Relaxed structures: HfTiFe2Ir2Ga2

One point defect at a time was put into HfTiFe2Ir2Ga2: Ti vacancy; Hf-on-Ti antisite; Hf-on-Fe antisite. The perfect cell has 32 atoms. Its lattice was held, and the atoms relaxed.

HfTiFe2Ir2Ga2 (P-4m2), relaxed in PBEsol:
{"group": "P-4m2", "cell": {"a": 4.255, "c": 6.042}, "sites": [["Fe", "2g", 0, 0.5, 0.26], ["Ga", "1b", 0.5, 0.5, 0], ["Ga", "1d", 0, 0, 0.5], ["Hf", "1a", 0, 0, 0], ["Ir", "2g", 0, 0.5, 0.7408], ["Ti", "1c", 0.5, 0.5, 0.5]]}

A neutral Ti vacancy in HfTiFe2Ir2Ga2 (P-4m2), 32-atom cell, spin-polarized, relaxed in PBEsol:
{"group": "I-4m2", "cell": {"a": 8.51, "c": 12.084}, "sites": [["Fe", "8i", 0, 0.252, 0.8692], ["Fe", "8i", 0, 0.2613, 0.3641], ["Ga", "2a", 0, 0, 0], ["Ga", "2b", 0, 0, 0.5], ["Ga", "4f", 0, 0.5, 0.0022], ["Ga", "8h", 0.2488, 0.2512, 0.25], ["Hf", "8g", 0.2494, 0.2494, 0], ["Ir", "8i", 0, 0.25, 0.1301], ["Ir", "8i", 0, 0.2501, 0.6299], ["Ti", "2d", 0, 0.5, 0.75], ["Ti", "4e", 0, 0, 0.2487]]}

A neutral Ti vacancy in HfTiFe2Ir2Ga2 (P-4m2), 32-atom cell, spin-polarized, relaxed in r2SCAN (doubtful):
{"group": "I-4m2", "cell": {"a": 8.552, "c": 12.137}, "sites": [["Fe", "8i", 0, 0.252, 0.8698], ["Fe", "8i", 0, 0.2704, 0.3602], ["Ga", "2a", 0, 0, 0], ["Ga", "2b", 0, 0, 0.5], ["Ga", "4f", 0, 0.5, 0.5014], ["Ga", "8h", 0.2485, 0.2515, 0.75], ["Hf", "8g", 0.2498, 0.2498, 0], ["Ir", "8i", 0, 0.2491, 0.6298], ["Ir", "8i", 0, 0.2494, 0.1293], ["Ti", "2d", 0, 0.5, 0.75], ["Ti", "4e", 0, 0, 0.2488]]}

A neutral Hf-on-Ti antisite in HfTiFe2Ir2Ga2 (P-4m2), 32-atom cell, relaxed in PBEsol:
{"group": "I-4m2", "cell": {"a": 8.51, "c": 12.084}, "sites": [["Fe", "8i", 0, 0.2446, 0.3721], ["Fe", "8i", 0, 0.25, 0.8703], ["Ga", "2a", 0, 0, 0], ["Ga", "2b", 0, 0, 0.5], ["Ga", "4f", 0, 0.5, 0.5013], ["Ga", "8h", 0.2489, 0.2511, 0.75], ["Hf", "2c", 0, 0.5, 0.25], ["Hf", "8g", 0.2496, 0.2496, 0.5], ["Ir", "8i", 0, 0.2448, 0.1276], ["Ir", "8i", 0, 0.2501, 0.6295], ["Ti", "2d", 0, 0.5, 0.75], ["Ti", "4e", 0, 0, 0.2507]]}

A neutral Hf-on-Ti antisite in HfTiFe2Ir2Ga2 (P-4m2), 32-atom cell, relaxed in r2SCAN:
{"group": "I-4m2", "cell": {"a": 8.552, "c": 12.137}, "sites": [["Fe", "8i", 0, 0.2449, 0.3722], ["Fe", "8i", 0, 0.2499, 0.8704], ["Ga", "2a", 0, 0, 0], ["Ga", "2b", 0, 0, 0.5], ["Ga", "4f", 0, 0.5, 0.5014], ["Ga", "8h", 0.2489, 0.2511, 0.75], ["Hf", "2c", 0, 0.5, 0.25], ["Hf", "8g", 0.2497, 0.2497, 0.5], ["Ir", "8i", 0, 0.245, 0.1276], ["Ir", "8i", 0, 0.25, 0.6295], ["Ti", "2d", 0, 0.5, 0.75], ["Ti", "4e", 0, 0, 0.2505]]}

A neutral Hf-on-Fe antisite in HfTiFe2Ir2Ga2 (P-4m2), 32-atom cell, spin-polarized, relaxed in PBEsol:
32
Lattice="0 8.5103 0 -8.5103 0 0 4.2552 4.2552 6.0422" pbc="T T T"
Hf -4.255 4.283 0.017
Ga -6.337 6.383 0.035
Ga -2.173 6.383 0.035
Hf -4.255 8.482 0.017
Fe -4.255 2.128 1.559
Hf 0 2.128 1.604
Ir -6.407 4.233 1.562
Ir -2.104 4.233 1.562
Fe -4.255 6.383 1.583
Fe 0 6.383 1.574
Ir -6.407 8.532 1.562
Ir -2.104 8.532 1.562
Ga -4.255 4.299 2.991
Ti -6.362 6.383 3.008
Ti -2.148 6.383 3.008
Ga -4.255 8.467 2.991
Ga 0 4.373 3.08
Ga 0 8.392 3.08
Ti -6.27 10.638 3.085
Ti -2.24 10.638 3.085
Ir 0 10.638 4.43
Fe -2.121 4.254 4.466
Fe 2.121 4.254 4.466
Ir -4.255 6.383 4.503
Ir 0 6.383 4.51
Fe -2.121 8.511 4.466
Fe 2.121 8.511 4.466
Ir -4.255 10.638 4.466
Ga -2.066 6.383 5.975
Ga 2.066 6.383 5.975
Hf -4.255 8.594 5.977
Hf -4.255 12.682 5.977

A neutral Hf-on-Fe antisite in HfTiFe2Ir2Ga2 (P-4m2), 32-atom cell, spin-polarized, relaxed in r2SCAN (doubtful):
32
Lattice="0 8.5521 0 -8.5521 0 0 4.276 4.276 6.0685" pbc="T T T"
Hf -4.276 4.303 0.015
Ga -6.372 6.414 0.036
Ga -2.18 6.414 0.036
Hf -4.276 8.525 0.015
Fe -4.276 2.138 1.556
Hf 0 2.138 1.627
Ir -6.442 4.247 1.568
Ir -2.11 4.247 1.568
Fe -4.276 6.414 1.589
Fe 0 6.414 1.578
Ir -6.442 8.581 1.568
Ir -2.11 8.581 1.568
Ga -4.276 4.318 3.004
Ti -6.4 6.414 3.024
Ti -2.152 6.414 3.024
Ga -4.276 8.51 3.004
Ga 0 4.41 3.095
Ga 0 8.418 3.095
Ti -6.285 10.69 3.099
Ti -2.267 10.69 3.099
Ir 0 10.69 4.434
Fe -2.13 4.277 4.486
Fe 2.13 4.277 4.486
Ir -4.276 6.414 4.527
Ir 0 6.414 4.537
Fe -2.13 8.551 4.486
Fe 2.13 8.551 4.486
Ir -4.276 10.69 4.489
Ga -2.072 6.414 5.997
Ga 2.072 6.414 5.997
Hf -4.276 8.636 6.001
Hf -4.276 12.744 6.001
